EuPd2Pt2Ag (Imm2)

This crystal was derived from SrPd4Ag (F-43m) by replacing 50% of the Pd by Pt in an ordered pattern, then replacing Sr by Eu.

How was it computed?
We optimised the atoms and lattice with plane-wave PBEsol in our DFT code, keeping the symmetry. We then ran vdW-DF-cx+U (VASP; U = 6 eV on Eu f) on the result. For comparison we relaxed it with the hybrid HSE06 (our DFT code).

Computing times, on virtual CPUs of a shared AMD EPYC server
Method | k-points | One run
PBEsol (our DFT code) | 9×9×9 | 3 min on 1 CPU
vdW-DF-cx+U (VASP) | 9×9×9 | not given
r2SCAN (our DFT code) | 9×9×9 | 2 min on 2 CPUs
MS-B86bl (VASP) | 9×9×9 | not given
HSE06 (our DFT code) | 7×7×7 | 86 s on 12 CPUs
HSEsol (our DFT code) | 7×7×7 | 1.7 min on 12 CPUs
One run is the wall time to compute the 6-atom cell from scratch, at fixed geometry with those k-points, plus any analysis of its bands, orbitals and charges, which differs between methods.

PBEsol: Without U the 4f levels lie too near the Fermi level. HSE06: An open 4f shell can settle in one of several states, which need not be the lowest. vdW-DF-cx+U: An open 4f shell can settle in one of several states. HSE06 tends to make a metal's bands too wide and its moments too large, so a GGA is often nearer to measurement. Bulk EuPd2Pt2Ag was computed with parallel spins. At its relaxed geometry under PBEsol, the lower of two antiparallel starts ends within 15 meV per magnetic atom, so the true order is left open.

Where are the atoms?
data_EuPd2Pt2Ag
_symmetry_space_group_name_H-M 'Imm2'
_symmetry_Int_Tables_number 44
_cell_length_a 5.291
_cell_length_b 5.305
_cell_length_c 7.507
_cell_angle_alpha 90
_cell_angle_beta 90
_cell_angle_gamma 90
loop_
_atom_site_label
_atom_site_fract_x
_atom_site_fract_y
_atom_site_fract_z
Eu1 0 0 0.9987
Pd1 0.249 0 0.376
Pt1 0 0.2496 0.6255
Ag1 0 0.5 0.2484

What does the calculation predict?
Property | PBEsol | HSE06 | vdW-DF-cx+U
Formation energy (eV/atom) | −0.494 | −0.519 | n/a
Spin moment per atom (μB) | 1.11 | 1.13 | 1.16
Volume per atom (Å³) | 17.56 | 18.34 | n/a
Bulk modulus (GPa) | 154 | n/a | n/a

It has no band gap in PBEsol, and the states at the Fermi level are mainly Eu f. It has none in HSE06 or HSEsol either.

What is known of its stability?
At 0 K, PBEsol finds no imaginary vibration at the zone centre.